Relaxed structures: Pb3GeSn2

In Pb3GeSn2, every Pb atom was replaced by V, Zr or Hf. Each began in the structure of Pb3GeSn2, and the atoms and the lattice relaxed within its symmetry.

Pb3GeSn2 (P3m1), relaxed in LDA (GPAW):
{"group": "P3m1", "cell": {"a": 4.59, "c": 11.322}, "sites": [["Ge", "1b", "1/3", "2/3", 0.8369], ["Pb", "1a", 0, 0, 0.5049], ["Pb", "1a", 0, 0, 0.7656], ["Pb", "1c", "2/3", "1/3", 0.1608], ["Sn", "1b", "1/3", "2/3", 0.0683], ["Sn", "1c", "2/3", "1/3", 0.4135]]}

Pb3GeSn2 (P3m1), relaxed in HSE03 (our DFT code):
{"group": "P3m1", "cell": {"a": 4.68, "c": 11.545}, "sites": [["Ge", "1b", "1/3", "2/3", 0.8381], ["Pb", "1a", 0, 0, 0.5042], ["Pb", "1a", 0, 0, 0.7651], ["Pb", "1c", "2/3", "1/3", 0.1607], ["Sn", "1b", "1/3", "2/3", 0.0687], ["Sn", "1c", "2/3", "1/3", 0.4132]]}

Pb3GeSn2 (P3m1), relaxed in optB88-vdW (CP2K):
{"group": "P3m1", "cell": {"a": 4.763, "c": 11.72}, "sites": [["Ge", "1b", "1/3", "2/3", 0.8375], ["Pb", "1a", 0, 0, 0.504], ["Pb", "1a", 0, 0, 0.7647], ["Pb", "1c", "2/3", "1/3", 0.1608], ["Sn", "1b", "1/3", "2/3", 0.0691], ["Sn", "1c", "2/3", "1/3", 0.4139]]}

Zr3GeSn2 (P3m1), unstable to distortion according to a learned potential, relaxed in PBEsol (our DFT code):
{"group": "P3m1", "cell": {"a": 3.763, "c": 11.996}, "sites": [["Ge", "1b", "1/3", "2/3", 0.7188], ["Sn", "1b", "1/3", "2/3", 0.0183], ["Sn", "1c", "2/3", "1/3", 0.402], ["Zr", "1a", 0, 0, 0.5856], ["Zr", "1a", 0, 0, 0.8598], ["Zr", "1c", "2/3", "1/3", 0.1655]]}

Zr3GeSn2 (P3m1), unstable to distortion according to a learned potential, relaxed in HSE03 (our DFT code):
{"group": "P3m1", "cell": {"a": 3.844, "c": 11.908}, "sites": [["Ge", "1b", "1/3", "2/3", 0.7199], ["Sn", "1b", "1/3", "2/3", 0.0181], ["Sn", "1c", "2/3", "1/3", 0.4016], ["Zr", "1a", 0, 0, 0.5881], ["Zr", "1a", 0, 0, 0.8607], ["Zr", "1c", "2/3", "1/3", 0.1616]]}

Zr3GeSn2 (P3m1), unstable to distortion according to a learned potential, relaxed in HSE06 (our DFT code):
{"group": "P3m1", "cell": {"a": 3.845, "c": 11.88}, "sites": [["Ge", "1b", "1/3", "2/3", 0.7201], ["Sn", "1b", "1/3", "2/3", 0.0181], ["Sn", "1c", "2/3", "1/3", 0.4015], ["Zr", "1a", 0, 0, 0.5883], ["Zr", "1a", 0, 0, 0.8608], ["Zr", "1c", "2/3", "1/3", 0.1613]]}

Hf3GeSn2 (P3m1), unstable to distortion according to a learned potential, relaxed in r2SCAN (our DFT code):
{"group": "P3m1", "cell": {"a": 3.857, "c": 11.64}, "sites": [["Ge", "1b", "1/3", "2/3", 0.7195], ["Hf", "1a", 0, 0, 0.5888], ["Hf", "1a", 0, 0, 0.8593], ["Hf", "1c", "2/3", "1/3", 0.1607], ["Sn", "1b", "1/3", "2/3", 0.0175], ["Sn", "1c", "2/3", "1/3", 0.4043]]}

Hf3GeSn2 (P3m1), unstable to distortion according to a learned potential, relaxed in PBEsol (our DFT code):
{"group": "P3m1", "cell": {"a": 3.756, "c": 11.816}, "sites": [["Ge", "1b", "1/3", "2/3", 0.719], ["Hf", "1a", 0, 0, 0.5874], ["Hf", "1a", 0, 0, 0.8582], ["Hf", "1c", "2/3", "1/3", 0.1647], ["Sn", "1b", "1/3", "2/3", 0.0171], ["Sn", "1c", "2/3", "1/3", 0.4036]]}

Hf3GeSn2 (P3m1), unstable to distortion according to a learned potential, relaxed in LDA (GPAW):
{"group": "P3m1", "cell": {"a": 3.72, "c": 11.693}, "sites": [["Ge", "1b", "1/3", "2/3", 0.7187], ["Hf", "1a", 0, 0, 0.5862], ["Hf", "1a", 0, 0, 0.8587], ["Hf", "1c", "2/3", "1/3", 0.1651], ["Sn", "1b", "1/3", "2/3", 0.0176], ["Sn", "1c", "2/3", "1/3", 0.4037]]}

Hf3GeSn2 (P3m1), unstable to distortion according to a learned potential, relaxed in HSE03 (our DFT code):
{"group": "P3m1", "cell": {"a": 3.848, "c": 11.728}, "sites": [["Ge", "1b", "1/3", "2/3", 0.7201], ["Hf", "1a", 0, 0, 0.5893], ["Hf", "1a", 0, 0, 0.8596], ["Hf", "1c", "2/3", "1/3", 0.1607], ["Sn", "1b", "1/3", "2/3", 0.017], ["Sn", "1c", "2/3", "1/3", 0.4033]]}

Hf3GeSn2 (P3m1), unstable to distortion according to a learned potential, relaxed in HSE06 (our DFT code):
{"group": "P3m1", "cell": {"a": 3.849, "c": 11.701}, "sites": [["Ge", "1b", "1/3", "2/3", 0.7203], ["Hf", "1a", 0, 0, 0.5895], ["Hf", "1a", 0, 0, 0.8597], ["Hf", "1c", "2/3", "1/3", 0.1603], ["Sn", "1b", "1/3", "2/3", 0.0171], ["Sn", "1c", "2/3", "1/3", 0.4031]]}

Hf3GeSn2 (P3m1), unstable to distortion according to a learned potential, relaxed in optB88-vdW (CP2K):
{"group": "P3m1", "cell": {"a": 3.884, "c": 11.769}, "sites": [["Ge", "1b", "1/3", "2/3", 0.7185], ["Hf", "1a", 0, 0, 0.5889], ["Hf", "1a", 0, 0, 0.8587], ["Hf", "1c", "2/3", "1/3", 0.1618], ["Sn", "1b", "1/3", "2/3", 0.0182], ["Sn", "1c", "2/3", "1/3", 0.404]]}

Hf3GeSn2 (P3m1), held on the lattice of Pb3GeSn2, relaxed in r2SCAN (our DFT code):
{"group": "P3m1", "cell": {"a": 4.677, "c": 11.547}, "sites": [["Ge", "1b", "1/3", "2/3", 0.7209], ["Hf", "1a", 0, 0, 0.6096], ["Hf", "1a", 0, 0, 0.8776], ["Hf", "1c", "2/3", "1/3", 0.0472], ["Sn", "1b", "1/3", "2/3", 0.9808], ["Sn", "1c", "2/3", "1/3", 0.5139]]}

Hf3GeSn2 (P3m1), held on the lattice of Pb3GeSn2, relaxed in PBEsol (our DFT code):
{"group": "P3m1", "cell": {"a": 4.654, "c": 11.492}, "sites": [["Ge", "1b", "1/3", "2/3", 0.7191], ["Hf", "1a", 0, 0, 0.6121], ["Hf", "1a", 0, 0, 0.8767], ["Hf", "1c", "2/3", "1/3", 0.0447], ["Sn", "1b", "1/3", "2/3", 0.9795], ["Sn", "1c", "2/3", "1/3", 0.5178]]}

Hf3GeSn2 (P3m1), held on the lattice of Pb3GeSn2, relaxed in HSE03 (our DFT code):
{"group": "P3m1", "cell": {"a": 4.68, "c": 11.545}, "sites": [["Ge", "1b", "1/3", "2/3", 0.7215], ["Hf", "1a", 0, 0, 0.6079], ["Hf", "1a", 0, 0, 0.8769], ["Hf", "1c", "2/3", "1/3", 0.0488], ["Sn", "1b", "1/3", "2/3", 0.9811], ["Sn", "1c", "2/3", "1/3", 0.5138]]}

Hf3GeSn2 (P3m1), held on the lattice of Pb3GeSn2, relaxed in HSE06 (our DFT code):
{"group": "P3m1", "cell": {"a": 4.67, "c": 11.507}, "sites": [["Ge", "1b", "1/3", "2/3", 0.7215], ["Hf", "1a", 0, 0, 0.607], ["Hf", "1a", 0, 0, 0.8772], ["Hf", "1c", "2/3", "1/3", 0.0505], ["Sn", "1b", "1/3", "2/3", 0.9818], ["Sn", "1c", "2/3", "1/3", 0.512]]}
